Relaxed structures: YNiO3

In YNiO3, every O atom was replaced by S or Se. Each began in the structure of YNiO3, and the atoms and the lattice relaxed within its symmetry.

YNiO3 (Pnma), spin-polarized, relaxed in PBEsol (VASP):
{"group": "Pnma", "cell": {"a": 5.492, "b": 7.322, "c": 5.128}, "sites": [["Ni", "4a", 0, 0, 0], ["O", "4c", 0.0277, 0.75, 0.099], ["O", "8d", 0.1982, 0.549, 0.6938], ["Y", "4c", 0.0755, 0.25, 0.4794]]}
